MnZnSe2 (P-3m1)

The starting structure is that of MnTe (P6_3/mmc), with Te replaced by Se and half of the Mn replaced by Zn in one ordered arrangement.

Method
Structure relaxed by PBEsol in the program GPAW. Relaxed separately: the machine-learned potential MACE-MPA-0.

Computing times, on virtual CPUs of a shared server
Method | k-points | One run
PBEsol (GPAW) | 11×11×6 | 1.9 min on 2 CPUs
MACE-MPA-0 | n/a | under 1 s on 1 CPU
One run is the wall time to compute the 4-atom cell from scratch, at fixed geometry with those k-points, plus any analysis of its bands, orbitals and charges, which differs between methods.

The density of states is a broadened average over interpolated bands, and can be 20% or more from the value at the Fermi level itself. The formation energy's elemental references include antiferromagnetic fcc Mn. The Fermi velocity is from interpolated bands, which at times puts it 10 to 20% too low. The spins were started parallel, and another order may lie lower.

Structure
The crystal is trigonal (P-3m1). Its primitive cell in fractional coordinates:
a, b, c = 3.758, 3.758, 6.104 Å; α, β, γ = 90°, 90°, 120°
Mn 0 0 0.5
Zn 0 0 0
Se 0.3333 0.6667 0.2473
Se 0.6667 0.3333 0.7527

Properties
Property | PBEsol | MACE-MPA-0
Formation energy (eV/atom) | −0.310 | −0.414
Spin moment per atom (μB) | 1.20 | n/a
Volume per atom (Å³) | 18.67 | 19.86
Bulk modulus (GPa) | 70 | 66
Density of states at E_F (states/eV per atom) | 0.33 | n/a
Shear modulus (GPa) | 19 | 15
Debye temperature from elasticity (K) | 224 | 201
Highest phonon at Γ (cm⁻¹) | 204 | 171
Mean Fermi velocity (10⁵ m/s) | 3.3 | n/a

It has no band gap in PBEsol, and the states at the Fermi level are mainly Mn d and Se p.

Stability
At 0 K, PBEsol finds no imaginary vibration at the zone centre.